Computed properties of IrAgPtNiAl4 (Amm2)

This crystal was derived from IrPt2NiAl4 (I4mm; itself made from NiAl by substitution) by replacing 50% of the Pt by Ag in an ordered pattern.

How was it computed?
The geometry is from r2SCAN (VASP, 450 eV cutoff) under symmetry constraints. Single-point runs followed with the hybrid HSE06 (VASP). Values from the machine-learned potential PET-OMat-S follow a separate relaxation.

Computing times, on virtual CPUs of a shared Intel Xeon server
Method | k-points | One run
r2SCAN (VASP) | 6×6×6 | not given
r2SCAN (GPAW) | 6×6×6 | 7.8 min on 8 CPUs
SCAN+rVV10 (VASP) | 6×6×6 | not given
HSE06 (VASP) | 6×6×6 | not given
PET-OMat-S | n/a | under 1 s on 1 CPU
One run is the wall time to compute the 16-atom cell from scratch, at fixed geometry with those k-points, plus any analysis of its bands, orbitals and charges, which differs between methods. HSE06 (VASP) takes its exact exchange from every second k-point along each axis.

The properties listed below are for a state with no moment on Ni. HSE06 tends to make a metal's bands too wide and its moments too large, so a GGA is often nearer to measurement. The density of states is a broadened average over interpolated bands, and can be 20% or more from the value at the Fermi level itself.

Where are the atoms?
{"space_group": "Amm2 (No. 38)", "abc_angstrom": [5.948, 5.953, 12.548], "angles": [90, 90, 90], "sites": [["Al", "8f", 0.2395, 0.2618, 0.1229], ["Al", "8f", 0.2582, 0.2426, 0.3783], ["Ni", "2a", 0, 0, 0.4881], ["Ni", "2b", 0.5, 0, 0.9942], ["Ir", "2a", 0, 0, 0.2556], ["Ir", "2b", 0.5, 0, 0.7577], ["Ag", "2a", 0, 0, 0.002], ["Pt", "2b", 0.5, 0, 0.5101], ["Ag", "2b", 0.5, 0, 0.2313], ["Pt", "2a", 0, 0, 0.756]]}

What does the calculation predict?
Method | Formation energy (eV/atom) | Volume per atom (Å³) | Bulk modulus (GPa) | Density of states within 0.4 eV of E_F (states/eV per atom)
r2SCAN | −0.650 | 13.88 | n/a | 0.32
HSE06 | n/a | n/a | n/a | 0.25
PET-OMat-S | −0.605 | 14.27 | 143 | n/a

It has no band gap in r2SCAN. It has none in HSE06 either.

What is known of its stability?
At 0 K, PET-OMat-S finds no imaginary vibration at the zone centre. Its r2SCAN energy of mixing from IrPt2NiAl4 and IrAg2NiAl4 in the I4mm structure is +9 meV/atom.